Relaxed structures: Lu3AlO6

In Lu3AlO6 at 9 GPa, every Lu atom was replaced by Sc, In, La or Bi. Each began in the structure of Lu3AlO6, and the atoms and the lattice relaxed at 9 GPa within its symmetry.

Sc3AlO6 (R3), at 9 GPa, relaxed in r2SCAN (VASP):
{"group": "R3", "cell": {"a": 5.152, "c": 13.576}, "sites": [["Al", "3a", 0, 0, 0.8496], ["O", "9b", 0.0404, 0.3369, 0.9164], ["O", "9b", 0.0542, 0.6809, 0.4223], ["Sc", "3a", 0, 0, 0.1414], ["Sc", "3a", 0, 0, 0.356], ["Sc", "3a", 0, 0, 0.637]]}

Sc3AlO6 (R3), at 9 GPa, relaxed in PBEsol (VASP):
{"group": "R3", "cell": {"a": 5.137, "c": 13.496}, "sites": [["Al", "3a", 0, 0, 0.1501], ["O", "9b", 0.0055, 0.3742, 0.4166], ["O", "9b", 0.0135, 0.7201, 0.2446], ["Sc", "3a", 0, 0, 0.3633], ["Sc", "3a", 0, 0, 0.6438], ["Sc", "3a", 0, 0, 0.8591]]}

La3AlO6 (R-3), at 9 GPa, relaxed in r2SCAN (VASP):
{"group": "R-3", "cell": {"a": 5.867, "c": 13.364}, "sites": [["Al", "3b", 0, 0, 0.5], ["La", "3a", 0, 0, 0], ["La", "6c", 0, 0, 0.262], ["O", "18f", 0.0401, 0.2838, 0.5818]]}

La3AlO6 (R-3), at 9 GPa, relaxed in PBEsol (VASP):
{"group": "R-3", "cell": {"a": 5.849, "c": 13.241}, "sites": [["Al", "3b", 0, 0, 0.5], ["La", "3a", 0, 0, 0], ["La", "6c", 0, 0, 0.2627], ["O", "18f", 0.0391, 0.284, 0.5826]]}

Bi3AlO6 (R3), at 9 GPa, relaxed in r2SCAN (VASP):
{"group": "R3", "cell": {"a": 5.777, "c": 13.355}, "sites": [["Al", "3a", 0, 0, 0.8524], ["Bi", "3a", 0, 0, 0.1266], ["Bi", "3a", 0, 0, 0.367], ["Bi", "3a", 0, 0, 0.6262], ["O", "9b", 0.0111, 0.4206, 0.5864], ["O", "9b", 0.0926, 0.6826, 0.4229]]}

Bi3AlO6 (R3), at 9 GPa, relaxed in PBEsol (VASP):
{"group": "R3", "cell": {"a": 5.765, "c": 13.264}, "sites": [["Al", "3a", 0, 0, 0.8528], ["Bi", "3a", 0, 0, 0.1253], ["Bi", "3a", 0, 0, 0.3674], ["Bi", "3a", 0, 0, 0.6244], ["O", "9b", 0.0112, 0.4183, 0.5872], ["O", "9b", 0.0914, 0.6813, 0.4229]]}
